Relaxed structures: Ti5S2Se6Te2

Biaxial strain was applied to Ti5S2Se6Te2 in the (0001) plane. Positive strain is tensile. Indices refer to the conventional cell of the ordered crystal (P3m1). The atoms and the rest of the lattice relaxed, so that the only stress is the imposed one.

Ti5S2Se6Te2 (P3m1), relaxed in r2SCAN+rVV10 (our DFT code):
{"group": "P3m1", "cell": {"a": 3.555, "c": 30.957}, "sites": [["S", "1a", 0, 0, 0.3516], ["S", "1c", "2/3", "1/3", 0.2562], ["Se", "1a", 0, 0, 0.5425], ["Se", "1a", 0, 0, 0.9512], ["Se", "1c", "2/3", "1/3", 0.0494], ["Se", "1c", "2/3", "1/3", 0.444], ["Se", "1c", "2/3", "1/3", 0.6407], ["Se", "1c", "2/3", "1/3", 0.8534], ["Te", "1a", 0, 0, 0.1557], ["Te", "1a", 0, 0, 0.7465], ["Ti", "1b", "1/3", "2/3", 0.0003], ["Ti", "1b", "1/3", "2/3", 0.2166], ["Ti", "1b", "1/3", "2/3", 0.3938], ["Ti", "1b", "1/3", "2/3", 0.5915], ["Ti", "1b", "1/3", "2/3", 0.8067]]}

Ti5S2Se6Te2 (P3m1), relaxed in vdW-DF3-opt2 (Quantum ESPRESSO):
{"group": "P3m1", "cell": {"a": 3.53, "c": 30.595}, "sites": [["S", "1a", 0, 0, 0.3504], ["S", "1c", "2/3", "1/3", 0.2575], ["Se", "1a", 0, 0, 0.5415], ["Se", "1a", 0, 0, 0.95], ["Se", "1c", "2/3", "1/3", 0.0508], ["Se", "1c", "2/3", "1/3", 0.4453], ["Se", "1c", "2/3", "1/3", 0.6422], ["Se", "1c", "2/3", "1/3", 0.8545], ["Te", "1a", 0, 0, 0.1542], ["Te", "1a", 0, 0, 0.7448], ["Ti", "1b", "1/3", "2/3", 0.0004], ["Ti", "1b", "1/3", "2/3", 0.2166], ["Ti", "1b", "1/3", "2/3", 0.3935], ["Ti", "1b", "1/3", "2/3", 0.5917], ["Ti", "1b", "1/3", "2/3", 0.8064]]}

Ti5S2Se6Te2 (P3m1), relaxed in LDA (CP2K):
{"group": "P3m1", "cell": {"a": 3.472, "c": 29.783}, "sites": [["S", "1a", 0, 0, 0.3504], ["S", "1c", "2/3", "1/3", 0.2593], ["Se", "1a", 0, 0, 0.54], ["Se", "1a", 0, 0, 0.9486], ["Se", "1c", "2/3", "1/3", 0.0511], ["Se", "1c", "2/3", "1/3", 0.4469], ["Se", "1c", "2/3", "1/3", 0.6425], ["Se", "1c", "2/3", "1/3", 0.8549], ["Te", "1a", 0, 0, 0.1543], ["Te", "1a", 0, 0, 0.7433], ["Ti", "1b", "1/3", "2/3", 0.2176], ["Ti", "1b", "1/3", "2/3", 0.3942], ["Ti", "1b", "1/3", "2/3", 0.5912], ["Ti", "1b", "1/3", "2/3", 0.8058], ["Ti", "1b", "1/3", "2/3", 0]]}

Ti5S2Se6Te2 (P3m1), -1% biaxial strain in the (0001) plane, relaxed in r2SCAN+rVV10 (our DFT code):
{"group": "P3m1", "cell": {"a": 3.52, "c": 31.143}, "sites": [["S", "1a", 0, 0, 0.3513], ["S", "1c", "2/3", "1/3", 0.2567], ["Se", "1a", 0, 0, 0.5424], ["Se", "1a", 0, 0, 0.951], ["Se", "1c", "2/3", "1/3", 0.0495], ["Se", "1c", "2/3", "1/3", 0.4441], ["Se", "1c", "2/3", "1/3", 0.6408], ["Se", "1c", "2/3", "1/3", 0.8537], ["Te", "1a", 0, 0, 0.1556], ["Te", "1a", 0, 0, 0.7464], ["Ti", "1b", "1/3", "2/3", 0.0002], ["Ti", "1b", "1/3", "2/3", 0.2166], ["Ti", "1b", "1/3", "2/3", 0.3937], ["Ti", "1b", "1/3", "2/3", 0.5914], ["Ti", "1b", "1/3", "2/3", 0.8067]]}

Ti5S2Se6Te2 (P3m1), -1% biaxial strain in the (0001) plane, relaxed in rVV10 (our DFT code):
{"group": "P3m1", "cell": {"a": 3.557, "c": 31.185}, "sites": [["S", "1a", 0, 0, 0.3506], ["S", "1c", "2/3", "1/3", 0.2573], ["Se", "1a", 0, 0, 0.5414], ["Se", "1a", 0, 0, 0.9504], ["Se", "1c", "2/3", "1/3", 0.0505], ["Se", "1c", "2/3", "1/3", 0.4447], ["Se", "1c", "2/3", "1/3", 0.6415], ["Se", "1c", "2/3", "1/3", 0.8544], ["Te", "1a", 0, 0, 0.155], ["Te", "1a", 0, 0, 0.7454], ["Ti", "1b", "1/3", "2/3", 0.0004], ["Ti", "1b", "1/3", "2/3", 0.2172], ["Ti", "1b", "1/3", "2/3", 0.3931], ["Ti", "1b", "1/3", "2/3", 0.5914], ["Ti", "1b", "1/3", "2/3", 0.8067]]}

Ti5S2Se6Te2 (P3m1), -1% biaxial strain in the (0001) plane, relaxed in vdW-DF3-opt2 (Quantum ESPRESSO):
{"group": "P3m1", "cell": {"a": 3.495, "c": 30.803}, "sites": [["S", "1a", 0, 0, 0.35], ["S", "1c", "2/3", "1/3", 0.2579], ["Se", "1a", 0, 0, 0.5413], ["Se", "1a", 0, 0, 0.9499], ["Se", "1c", "2/3", "1/3", 0.0508], ["Se", "1c", "2/3", "1/3", 0.4452], ["Se", "1c", "2/3", "1/3", 0.6422], ["Se", "1c", "2/3", "1/3", 0.855], ["Te", "1a", 0, 0, 0.1542], ["Te", "1a", 0, 0, 0.7449], ["Ti", "1b", "1/3", "2/3", 0.0004], ["Ti", "1b", "1/3", "2/3", 0.2166], ["Ti", "1b", "1/3", "2/3", 0.3933], ["Ti", "1b", "1/3", "2/3", 0.5916], ["Ti", "1b", "1/3", "2/3", 0.8066]]}

Ti5S2Se6Te2 (P3m1), +1% biaxial strain in the (0001) plane, relaxed in r2SCAN+rVV10 (our DFT code):
{"group": "P3m1", "cell": {"a": 3.591, "c": 30.757}, "sites": [["S", "1a", 0, 0, 0.3519], ["S", "1c", "2/3", "1/3", 0.2556], ["Se", "1a", 0, 0, 0.5428], ["Se", "1a", 0, 0, 0.9515], ["Se", "1c", "2/3", "1/3", 0.0493], ["Se", "1c", "2/3", "1/3", 0.444], ["Se", "1c", "2/3", "1/3", 0.6407], ["Se", "1c", "2/3", "1/3", 0.8532], ["Te", "1a", 0, 0, 0.1556], ["Te", "1a", 0, 0, 0.7465], ["Ti", "1b", "1/3", "2/3", 0.0004], ["Ti", "1b", "1/3", "2/3", 0.2165], ["Ti", "1b", "1/3", "2/3", 0.3938], ["Ti", "1b", "1/3", "2/3", 0.5916], ["Ti", "1b", "1/3", "2/3", 0.8067]]}

Ti5S2Se6Te2 (P3m1), +1% biaxial strain in the (0001) plane, relaxed in rVV10 (our DFT code):
{"group": "P3m1", "cell": {"a": 3.629, "c": 30.737}, "sites": [["S", "1a", 0, 0, 0.3515], ["S", "1c", "2/3", "1/3", 0.2566], ["Se", "1a", 0, 0, 0.5417], ["Se", "1a", 0, 0, 0.9506], ["Se", "1c", "2/3", "1/3", 0.0503], ["Se", "1c", "2/3", "1/3", 0.4448], ["Se", "1c", "2/3", "1/3", 0.6414], ["Se", "1c", "2/3", "1/3", 0.8537], ["Te", "1a", 0, 0, 0.1551], ["Te", "1a", 0, 0, 0.7452], ["Ti", "1b", "1/3", "2/3", 0.0005], ["Ti", "1b", "1/3", "2/3", 0.2173], ["Ti", "1b", "1/3", "2/3", 0.3934], ["Ti", "1b", "1/3", "2/3", 0.5914], ["Ti", "1b", "1/3", "2/3", 0.8064]]}

Ti5S2Se6Te2 (P3m1), +1% biaxial strain in the (0001) plane, relaxed in vdW-DF3-opt2 (Quantum ESPRESSO):
{"group": "P3m1", "cell": {"a": 3.566, "c": 30.353}, "sites": [["S", "1a", 0, 0, 0.3511], ["S", "1c", "2/3", "1/3", 0.2571], ["Se", "1a", 0, 0, 0.5416], ["Se", "1a", 0, 0, 0.9501], ["Se", "1c", "2/3", "1/3", 0.0507], ["Se", "1c", "2/3", "1/3", 0.4457], ["Se", "1c", "2/3", "1/3", 0.6422], ["Se", "1c", "2/3", "1/3", 0.854], ["Te", "1a", 0, 0, 0.1542], ["Te", "1a", 0, 0, 0.7444], ["Ti", "1b", "1/3", "2/3", 0.0005], ["Ti", "1b", "1/3", "2/3", 0.2167], ["Ti", "1b", "1/3", "2/3", 0.394], ["Ti", "1b", "1/3", "2/3", 0.5918], ["Ti", "1b", "1/3", "2/3", 0.806]]}

Ti5S2Se6Te2 (P3m1), +2% biaxial strain in the (0001) plane, relaxed in r2SCAN+rVV10 (our DFT code):
{"group": "P3m1", "cell": {"a": 3.626, "c": 30.551}, "sites": [["S", "1a", 0, 0, 0.3524], ["S", "1c", "2/3", "1/3", 0.2552], ["Se", "1a", 0, 0, 0.5432], ["Se", "1a", 0, 0, 0.9516], ["Se", "1c", "2/3", "1/3", 0.0491], ["Se", "1c", "2/3", "1/3", 0.444], ["Se", "1c", "2/3", "1/3", 0.6406], ["Se", "1c", "2/3", "1/3", 0.8528], ["Te", "1a", 0, 0, 0.1555], ["Te", "1a", 0, 0, 0.7466], ["Ti", "1b", "1/3", "2/3", 0.0004], ["Ti", "1b", "1/3", "2/3", 0.2164], ["Ti", "1b", "1/3", "2/3", 0.3939], ["Ti", "1b", "1/3", "2/3", 0.5917], ["Ti", "1b", "1/3", "2/3", 0.8066]]}

Ti5S2Se6Te2 (P3m1), +2% biaxial strain in the (0001) plane, relaxed in rVV10 (our DFT code):
{"group": "P3m1", "cell": {"a": 3.665, "c": 30.464}, "sites": [["S", "1a", 0, 0, 0.352], ["S", "1c", "2/3", "1/3", 0.2561], ["Se", "1a", 0, 0, 0.5419], ["Se", "1a", 0, 0, 0.9507], ["Se", "1c", "2/3", "1/3", 0.0503], ["Se", "1c", "2/3", "1/3", 0.4452], ["Se", "1c", "2/3", "1/3", 0.6415], ["Se", "1c", "2/3", "1/3", 0.8533], ["Te", "1a", 0, 0, 0.1549], ["Te", "1a", 0, 0, 0.7449], ["Ti", "1b", "1/3", "2/3", 0.0006], ["Ti", "1b", "1/3", "2/3", 0.2172], ["Ti", "1b", "1/3", "2/3", 0.3937], ["Ti", "1b", "1/3", "2/3", 0.5916], ["Ti", "1b", "1/3", "2/3", 0.8062]]}

Ti5S2Se6Te2 (P3m1), +2% biaxial strain in the (0001) plane, relaxed in vdW-DF3-opt2 (Quantum ESPRESSO):
{"group": "P3m1", "cell": {"a": 3.601, "c": 30.089}, "sites": [["S", "1a", 0, 0, 0.3517], ["S", "1c", "2/3", "1/3", 0.2567], ["Se", "1a", 0, 0, 0.5418], ["Se", "1a", 0, 0, 0.9501], ["Se", "1c", "2/3", "1/3", 0.0507], ["Se", "1c", "2/3", "1/3", 0.4461], ["Se", "1c", "2/3", "1/3", 0.6423], ["Se", "1c", "2/3", "1/3", 0.8534], ["Te", "1a", 0, 0, 0.1542], ["Te", "1a", 0, 0, 0.744], ["Ti", "1b", "1/3", "2/3", 0.0005], ["Ti", "1b", "1/3", "2/3", 0.2167], ["Ti", "1b", "1/3", "2/3", 0.3943], ["Ti", "1b", "1/3", "2/3", 0.5919], ["Ti", "1b", "1/3", "2/3", 0.8056]]}

Ti5S2Se6Te2 (P3m1), +2% biaxial strain in the (0001) plane, relaxed in LDA (CP2K):
{"group": "P3m1", "cell": {"a": 3.542, "c": 29.34}, "sites": [["S", "1a", 0, 0, 0.3514], ["S", "1c", "2/3", "1/3", 0.2583], ["Se", "1a", 0, 0, 0.5404], ["Se", "1a", 0, 0, 0.949], ["Se", "1c", "2/3", "1/3", 0.0512], ["Se", "1c", "2/3", "1/3", 0.4473], ["Se", "1c", "2/3", "1/3", 0.6425], ["Se", "1c", "2/3", "1/3", 0.8539], ["Te", "1a", 0, 0, 0.1542], ["Te", "1a", 0, 0, 0.7428], ["Ti", "1b", "1/3", "2/3", 0.0002], ["Ti", "1b", "1/3", "2/3", 0.2176], ["Ti", "1b", "1/3", "2/3", 0.3947], ["Ti", "1b", "1/3", "2/3", 0.5914], ["Ti", "1b", "1/3", "2/3", 0.8051]]}

Ti5S2Se6Te2 (P3m1), +2% biaxial strain in the (0001) plane, other dimensions held, relaxed in r2SCAN+rVV10 (our DFT code):
{"group": "P3m1", "cell": {"a": 3.626, "c": 30.956}, "sites": [["S", "1a", 0, 0, 0.353], ["S", "1c", "2/3", "1/3", 0.2548], ["Se", "1a", 0, 0, 0.5437], ["Se", "1a", 0, 0, 0.952], ["Se", "1c", "2/3", "1/3", 0.0483], ["Se", "1c", "2/3", "1/3", 0.4436], ["Se", "1c", "2/3", "1/3", 0.64], ["Se", "1c", "2/3", "1/3", 0.8522], ["Te", "1a", 0, 0, 0.1563], ["Te", "1a", 0, 0, 0.7472], ["Ti", "1b", "1/3", "2/3", 0.0002], ["Ti", "1b", "1/3", "2/3", 0.2165], ["Ti", "1b", "1/3", "2/3", 0.394], ["Ti", "1b", "1/3", "2/3", 0.5917], ["Ti", "1b", "1/3", "2/3", 0.8066]]}

Ti5S2Se6Te2 (P3m1), +2% biaxial strain in the (0001) plane, other dimensions held, relaxed in rVV10 (our DFT code):
{"group": "P3m1", "cell": {"a": 3.665, "c": 30.971}, "sites": [["S", "1a", 0, 0, 0.3523], ["S", "1c", "2/3", "1/3", 0.2556], ["Se", "1a", 0, 0, 0.5424], ["Se", "1a", 0, 0, 0.9513], ["Se", "1c", "2/3", "1/3", 0.0496], ["Se", "1c", "2/3", "1/3", 0.4442], ["Se", "1c", "2/3", "1/3", 0.6406], ["Se", "1c", "2/3", "1/3", 0.853], ["Te", "1a", 0, 0, 0.1558], ["Te", "1a", 0, 0, 0.746], ["Ti", "1b", "1/3", "2/3", 0.0005], ["Ti", "1b", "1/3", "2/3", 0.2173], ["Ti", "1b", "1/3", "2/3", 0.3934], ["Ti", "1b", "1/3", "2/3", 0.5913], ["Ti", "1b", "1/3", "2/3", 0.8066]]}

Ti5S2Se6Te2 (P3m1), +2% biaxial strain in the (0001) plane, other dimensions held, relaxed in vdW-DF3-opt2 (Quantum ESPRESSO):
{"group": "P3m1", "cell": {"a": 3.601, "c": 30.594}, "sites": [["S", "1a", 0, 0, 0.3518], ["S", "1c", "2/3", "1/3", 0.256], ["Se", "1a", 0, 0, 0.5423], ["Se", "1a", 0, 0, 0.9509], ["Se", "1c", "2/3", "1/3", 0.05], ["Se", "1c", "2/3", "1/3", 0.4448], ["Se", "1c", "2/3", "1/3", 0.6414], ["Se", "1c", "2/3", "1/3", 0.8534], ["Te", "1a", 0, 0, 0.155], ["Te", "1a", 0, 0, 0.7455], ["Ti", "1b", "1/3", "2/3", 0.0005], ["Ti", "1b", "1/3", "2/3", 0.2167], ["Ti", "1b", "1/3", "2/3", 0.3938], ["Ti", "1b", "1/3", "2/3", 0.5917], ["Ti", "1b", "1/3", "2/3", 0.8063]]}
